Relaxed structures: HfZrNb2Sn2

In HfZrNb2Sn2, a fraction x of the Nb atoms was replaced by Ta. Every composition used one cell of 12 atoms with 4 of these sites, and the atoms and the lattice relaxed.

HfZrNb2Sn2 (Fmm2), relaxed in r2SCAN (our DFT code):
{"group": "Fmm2", "cell": {"a": 5.729, "b": 5.735, "c": 15.392}, "sites": [["Hf", "4a", 0, 0, 0.9992], ["Nb", "8b", 0.25, 0.25, 0.3297], ["Sn", "4a", 0, 0, 0.191], ["Sn", "4a", 0, 0, 0.4671], ["Zr", "4a", 0, 0, 0.6577]]}

HfZrNb2Sn2 (Fmm2), relaxed in PBEsol (our DFT code):
{"group": "Fmm2", "cell": {"a": 5.673, "b": 5.682, "c": 15.264}, "sites": [["Hf", "4a", 0, 0, 0.9995], ["Nb", "8b", 0.25, 0.25, 0.3296], ["Sn", "4a", 0, 0, 0.191], ["Sn", "4a", 0, 0, 0.4671], ["Zr", "4a", 0, 0, 0.6575]]}

HfZrNb2Sn2 (Fmm2), relaxed in optPBE-vdW (VASP):
{"group": "Fmm2", "cell": {"a": 5.765, "b": 5.772, "c": 15.4}, "sites": [["Hf", "4a", 0, 0, 0.9976], ["Nb", "8b", 0.25, 0.25, 0.3297], ["Sn", "4a", 0, 0, 0.1899], ["Sn", "4a", 0, 0, 0.4682], ["Zr", "4a", 0, 0, 0.6592]]}

HfZrNb2Sn2 (Fmm2), relaxed in r2SCAN+D3(BJ)-ATM (our DFT code):
{"group": "Fmm2", "cell": {"a": 5.707, "b": 5.713, "c": 15.356}, "sites": [["Hf", "4a", 0, 0, 0.9996], ["Nb", "8b", 0.25, 0.25, 0.3296], ["Sn", "4a", 0, 0, 0.191], ["Sn", "4a", 0, 0, 0.4671], ["Zr", "4a", 0, 0, 0.6573]]}

HfZrNb2Sn2 (Fmm2), relaxed in HSE06 (our DFT code):
{"group": "Fmm2", "cell": {"a": 5.702, "b": 5.705, "c": 15.406}, "sites": [["Hf", "4a", 0, 0, 0.0011], ["Nb", "8b", 0.25, 0.25, 0.3295], ["Sn", "4a", 0, 0, 0.1923], ["Sn", "4a", 0, 0, 0.4658], ["Zr", "4a", 0, 0, 0.6561]]}

Hf2Zr2TaNb3Sn4 (C2), relaxed in PBEsol (our DFT code):
{"group": "C2", "cell": {"a": 5.677, "b": 15.248, "c": 5.685, "beta": 90.01}, "sites": [["Hf", "4c", 0.2496, 0.7491, 0.7493], ["Nb", "2a", 0, 0.0796, 0], ["Nb", "2a", 0, 0.5796, 0], ["Nb", "2b", 0, 0.0796, 0.5], ["Sn", "4c", 0.2497, 0.2172, 0.7505], ["Sn", "4c", 0.25, 0.4409, 0.2497], ["Ta", "2b", 0, 0.5797, 0.5], ["Zr", "4c", 0.25, 0.9078, 0.2505]]}

Hf2Zr2TaNb3Sn4 (C2), relaxed in optPBE-vdW (VASP):
{"group": "C2", "cell": {"a": 5.769, "b": 15.386, "c": 5.776, "beta": 90.07}, "sites": [["Hf", "4c", 0.2496, 0.2529, 0.2507], ["Nb", "2a", 0, 0.4203, 0], ["Nb", "2a", 0, 0.9203, 0], ["Nb", "2b", 0, 0.9203, 0.5], ["Sn", "4c", 0.2497, 0.7816, 0.2495], ["Sn", "4c", 0.2499, 0.5603, 0.7503], ["Ta", "2b", 0, 0.4202, 0.5], ["Zr", "4c", 0.2499, 0.0904, 0.7495]]}

Hf2Zr2TaNb3Sn4 (C2), relaxed in r2SCAN+D3(BJ)-ATM (our DFT code):
{"group": "C2", "cell": {"a": 5.709, "b": 15.334, "c": 5.715, "beta": 90.2}, "sites": [["Hf", "4c", 0.2496, 0.7508, 0.7504], ["Nb", "2a", 0, 0.4204, 0], ["Nb", "2b", 0, 0.4204, 0.5], ["Nb", "2b", 0, 0.9204, 0.5], ["Sn", "4c", 0.2497, 0.059, 0.2499], ["Sn", "4c", 0.2499, 0.2828, 0.7499], ["Ta", "2a", 0, 0.9203, 0], ["Zr", "4c", 0.2499, 0.5923, 0.2499]]}

HfZrTaNbSn2 (C2), relaxed in r2SCAN (our DFT code):
{"group": "C2", "cell": {"a": 5.731, "b": 15.349, "c": 4.035, "beta": 134.7}, "sites": [["Hf", "2a", 0, 0.9984, 0], ["Nb", "2b", 0, 0.8296, 0.5], ["Sn", "2a", 0, 0.1909, 0], ["Sn", "2a", 0, 0.4673, 0], ["Ta", "2b", 0, 0.3297, 0.5], ["Zr", "2a", 0, 0.6583, 0]]}

HfZrTaNbSn2 (C2), relaxed in PBEsol (our DFT code):
{"group": "C2", "cell": {"a": 5.679, "b": 15.235, "c": 4.016, "beta": 134.92}, "sites": [["Hf", "2a", 0, 0.9988, 0], ["Nb", "2b", 0, 0.8296, 0.5], ["Sn", "2a", 0, 0.1908, 0], ["Sn", "2a", 0, 0.4674, 0], ["Ta", "2b", 0, 0.3296, 0.5], ["Zr", "2a", 0, 0.6581, 0]]}

HfZrTaNbSn2 (C2), relaxed in optPBE-vdW (VASP):
{"group": "C2", "cell": {"a": 5.771, "b": 15.375, "c": 4.072, "beta": 134.81}, "sites": [["Hf", "2a", 0, 0.9968, 0], ["Nb", "2b", 0, 0.8297, 0.5], ["Sn", "2a", 0, 0.1896, 0], ["Sn", "2a", 0, 0.4686, 0], ["Ta", "2b", 0, 0.3297, 0.5], ["Zr", "2a", 0, 0.6599, 0]]}

HfZrTaNbSn2 (C2), relaxed in r2SCAN+D3(BJ)-ATM (our DFT code):
{"group": "C2", "cell": {"a": 5.71, "b": 15.315, "c": 4.02, "beta": 134.71}, "sites": [["Hf", "2a", 0, 0.9988, 0], ["Nb", "2b", 0, 0.8296, 0.5], ["Sn", "2a", 0, 0.1909, 0], ["Sn", "2a", 0, 0.4673, 0], ["Ta", "2b", 0, 0.3297, 0.5], ["Zr", "2a", 0, 0.658, 0]]}

HfZrTaNbSn2 (C2), relaxed in HSE06 (our DFT code):
{"group": "C2", "cell": {"a": 5.708, "b": 15.369, "c": 4.011, "beta": 134.61}, "sites": [["Hf", "2a", 0, 0.0003, 0], ["Nb", "2b", 0, 0.8295, 0.5], ["Sn", "2a", 0, 0.1919, 0], ["Sn", "2a", 0, 0.4662, 0], ["Ta", "2b", 0, 0.3295, 0.5], ["Zr", "2a", 0, 0.6569, 0]]}

Hf2Zr2Ta3NbSn4 (C2), relaxed in PBEsol (our DFT code):
{"group": "C2", "cell": {"a": 5.684, "b": 15.213, "c": 5.69, "beta": 90.15}, "sites": [["Hf", "4c", 0.2494, 0.7517, 0.7492], ["Nb", "2a", 0, 0.4204, 0], ["Sn", "4c", 0.2495, 0.2824, 0.7506], ["Sn", "4c", 0.2499, 0.5594, 0.7504], ["Ta", "2a", 0, 0.9204, 0], ["Ta", "2b", 0, 0.4204, 0.5], ["Ta", "2b", 0, 0.9203, 0.5], ["Zr", "4c", 0.2499, 0.0914, 0.7494]]}

Hf2Zr2Ta3NbSn4 (C2), relaxed in optPBE-vdW (VASP):
{"group": "C2", "cell": {"a": 5.777, "b": 15.353, "c": 5.782, "beta": 90.22}, "sites": [["Hf", "4c", 0.2494, 0.2538, 0.2491], ["Nb", "2b", 0, 0.9203, 0.5], ["Sn", "4c", 0.2494, 0.7812, 0.2507], ["Sn", "4c", 0.2499, 0.0606, 0.2504], ["Ta", "2a", 0, 0.4202, 0], ["Ta", "2a", 0, 0.9203, 0], ["Ta", "2b", 0, 0.4202, 0.5], ["Zr", "4c", 0.2499, 0.5896, 0.2494]]}

Hf2Zr2Ta3NbSn4 (C2), relaxed in r2SCAN+D3(BJ)-ATM (our DFT code):
{"group": "C2", "cell": {"a": 5.713, "b": 15.286, "c": 5.718, "beta": 90.3}, "sites": [["Hf", "4c", 0.2496, 0.2517, 0.2494], ["Nb", "2b", 0, 0.9204, 0.5], ["Sn", "4c", 0.2497, 0.7826, 0.2503], ["Sn", "4c", 0.2499, 0.5592, 0.75], ["Ta", "2a", 0, 0.4203, 0], ["Ta", "2a", 0, 0.9203, 0], ["Ta", "2b", 0, 0.4203, 0.5], ["Zr", "4c", 0.25, 0.0916, 0.7503]]}

HfZrTa2Sn2 (Fmm2), relaxed in r2SCAN (our DFT code):
{"group": "Fmm2", "cell": {"a": 5.734, "b": 5.738, "c": 15.302}, "sites": [["Hf", "4a", 0, 0, 0.9975], ["Sn", "4a", 0, 0, 0.1907], ["Sn", "4a", 0, 0, 0.4675], ["Ta", "8b", 0.25, 0.25, 0.3297], ["Zr", "4a", 0, 0, 0.6592]]}

HfZrTa2Sn2 (Fmm2), relaxed in PBEsol (our DFT code):
{"group": "Fmm2", "cell": {"a": 5.687, "b": 5.693, "c": 15.195}, "sites": [["Hf", "4a", 0, 0, 0.9978], ["Sn", "4a", 0, 0, 0.1905], ["Sn", "4a", 0, 0, 0.4677], ["Ta", "8b", 0.25, 0.25, 0.3296], ["Zr", "4a", 0, 0, 0.659]]}

HfZrTa2Sn2 (Fmm2), relaxed in optPBE-vdW (VASP):
{"group": "Fmm2", "cell": {"a": 5.78, "b": 5.784, "c": 15.339}, "sites": [["Hf", "4a", 0, 0, 0.9957], ["Sn", "4a", 0, 0, 0.1893], ["Sn", "4a", 0, 0, 0.469], ["Ta", "8b", 0.25, 0.25, 0.3297], ["Zr", "4a", 0, 0, 0.6608]]}

HfZrTa2Sn2 (Fmm2), relaxed in r2SCAN+D3(BJ)-ATM (our DFT code):
{"group": "Fmm2", "cell": {"a": 5.714, "b": 5.719, "c": 15.262}, "sites": [["Hf", "4a", 0, 0, 0.9978], ["Sn", "4a", 0, 0, 0.1907], ["Sn", "4a", 0, 0, 0.4676], ["Ta", "8b", 0.25, 0.25, 0.3297], ["Zr", "4a", 0, 0, 0.6589]]}

HfZrTa2Sn2 (Fmm2), relaxed in HSE06 (our DFT code):
{"group": "Fmm2", "cell": {"a": 5.719, "b": 5.723, "c": 15.316}, "sites": [["Hf", "4a", 0, 0, 0.9993], ["Sn", "4a", 0, 0, 0.1916], ["Sn", "4a", 0, 0, 0.4666], ["Ta", "8b", 0.25, 0.25, 0.3295], ["Zr", "4a", 0, 0, 0.6579]]}
